Relaxed structures: CaScB4

In CaScB4, one Sc atom in 4 was replaced by Zr, Er or Lu. All runs used one cell of 24 atoms, in which the atoms and the lattice relaxed.

CaScB4 (P6/mmm), relaxed in PBEsol (our DFT code):
{"group": "P6/mmm", "cell": {"a": 3.171, "c": 7.464}, "sites": [["B", "4h", "1/3", "2/3", 0.2729], ["Ca", "1a", 0, 0, 0], ["Sc", "1b", 0, 0, 0.5]]}

CaScB4 (P6/mmm), relaxed in rMS-RPBEl (VASP):
{"group": "P6/mmm", "cell": {"a": 3.212, "c": 7.611}, "sites": [["B", "4h", "1/3", "2/3", 0.2731], ["Ca", "1a", 0, 0, 0], ["Sc", "1b", 0, 0, 0.5]]}

Zr substituting for Sc in CaScB4 (P6/mmm), 1 in 4, relaxed in r2SCAN (our DFT code):
{"group": "P6/mmm", "cell": {"a": 6.392, "c": 7.54}, "sites": [["B", "4h", "1/3", "2/3", 0.2725], ["B", "12o", 0.1673, 0.3345, 0.2725], ["Ca", "1a", 0, 0, 0], ["Ca", "3f", 0, 0.5, 0], ["Sc", "3g", 0, 0.5, 0.5], ["Zr", "1b", 0, 0, 0.5]]}

Zr substituting for Sc in CaScB4 (P6/mmm), 1 in 4, relaxed in PBEsol (our DFT code):
{"group": "P6/mmm", "cell": {"a": 6.354, "c": 7.463}, "sites": [["B", "4h", "1/3", "2/3", 0.273], ["B", "12o", 0.1672, 0.3345, 0.2731], ["Ca", "1a", 0, 0, 0], ["Ca", "3f", 0, 0.5, 0], ["Sc", "3g", 0, 0.5, 0.5], ["Zr", "1b", 0, 0, 0.5]]}

Zr substituting for Sc in CaScB4 (P6/mmm), 1 in 4, relaxed in rMS-RPBEl (VASP):
{"group": "P6/mmm", "cell": {"a": 6.428, "c": 7.61}, "sites": [["B", "4h", "1/3", "2/3", 0.2735], ["B", "12o", 0.1671, 0.3341, 0.2734], ["Ca", "1a", 0, 0, 0], ["Ca", "3f", 0, 0.5, 0], ["Sc", "3g", 0, 0.5, 0.5], ["Zr", "1b", 0, 0, 0.5]]}

Lu substituting for Sc in CaScB4 (P6/mmm), 1 in 4, relaxed in r2SCAN (our DFT code):
{"group": "P6/mmm", "cell": {"a": 6.409, "c": 7.583}, "sites": [["B", "4h", "1/3", "2/3", 0.2704], ["B", "12o", 0.1681, 0.3363, 0.2706], ["Ca", "1a", 0, 0, 0], ["Ca", "3f", 0, 0.5, 0], ["Lu", "1b", 0, 0, 0.5], ["Sc", "3g", 0, 0.5, 0.5]]}

Lu substituting for Sc in CaScB4 (P6/mmm), 1 in 4, relaxed in PBEsol (our DFT code):
{"group": "P6/mmm", "cell": {"a": 6.368, "c": 7.508}, "sites": [["B", "4h", "1/3", "2/3", 0.271], ["B", "12o", 0.168, 0.3361, 0.2708], ["Ca", "1a", 0, 0, 0], ["Ca", "3f", 0, 0.5, 0], ["Lu", "1b", 0, 0, 0.5], ["Sc", "3g", 0, 0.5, 0.5]]}

Lu substituting for Sc in CaScB4 (P6/mmm), 1 in 4, relaxed in rMS-RPBEl (VASP):
{"group": "P6/mmm", "cell": {"a": 6.451, "c": 7.65}, "sites": [["B", "4h", "1/3", "2/3", 0.2711], ["B", "12o", 0.168, 0.3361, 0.2713], ["Ca", "1a", 0, 0, 0], ["Ca", "3f", 0, 0.5, 0], ["Lu", "1b", 0, 0, 0.5], ["Sc", "3g", 0, 0.5, 0.5]]}
